Crystal record: NbCu3 (P63/mmc)

This crystal was built from NbPd3 (P63/mmc) by replacing Pd by Cu.

Structure relaxed by r2SCAN in a DFT program. Also run on that structure: the hybrid HSE06. Relaxed separately: PBEsol.

Computing times, on virtual CPUs of a shared Intel Xeon server
Method | k-points | One run
r2SCAN | 8×8×8 | 90 s on 1 CPU
PBEsol | 8×8×8 | 52 s on 1 CPU
r2SCAN+SOC | 8×8×8 | 79 s on 2 CPUs
HSE06 | 7×7×7 | 66 s on 6 CPUs
PBEsol+DMFT (w2dynamics) | 10×8×8 | not given
One run is the wall time to compute the 8-atom cell from scratch, at fixed geometry with those k-points, plus any analysis of its bands, orbitals and charges, which differs between methods. DMFT's k-points and times are for primitive cells, which can have fewer atoms, and one run covers its bands and all the iterations of its loop.

A machine-learned potential finds that this structure, once disturbed, distorts and gains at least 45 meV per atom. HSE06 tends to make a metal's bands too wide and its moments too large, so a GGA is often nearer to measurement. The density of states is a broadened average over interpolated bands, and can be 20% or more from the value at the Fermi level itself.

The crystal is hexagonal (P63/mmc). Its primitive cell in JSON:
{"lattice_angstrom": [[5.4362, 0.0, 0.0], [-2.7181, 4.7079, 0.0], [0.0, 0.0, 4.1547]], "species": ["Nb", "Nb", "Cu", "Cu", "Cu", "Cu", "Cu", "Cu"], "fractional": [[0.3333, 0.6667, 0.25], [0.6667, 0.3333, 0.75], [0.8415, 0.6829, 0.25], [0.1585, 0.3171, 0.75], [0.1585, 0.8415, 0.75], [0.8415, 0.1585, 0.25], [0.3171, 0.1585, 0.25], [0.6829, 0.8415, 0.75]]}

Formation energy (eV/atom): r2SCAN gives 0.160, PBEsol gives 0.150
Volume per atom (Å³): r2SCAN gives 13.29, PBEsol gives 13.09
Density of states at E_F (states/eV per atom): r2SCAN gives 0.89, HSE06 gives 0.67, PBEsol gives 0.93
Highest phonon at Γ (cm⁻¹): PBEsol gives 250

It has no band gap in r2SCAN, and the states at the Fermi level are mainly Nb d and Cu d. It has none in HSE06 either. Dynamical mean-field theory (PBEsol+DMFT in w2dynamics; U = 3 eV and J = 0.48 eV on Nb d) describes the paramagnet at 600 K. Such results depend on U and J. The paramagnet is a Fermi liquid. It has a mass enhancement of 1.2 and no large unscreened d moment.

At 0 K, PBEsol finds it unstable, with imaginary vibration at the zone centre (down to 49i cm⁻¹). In r2SCAN it is unstable against its elements.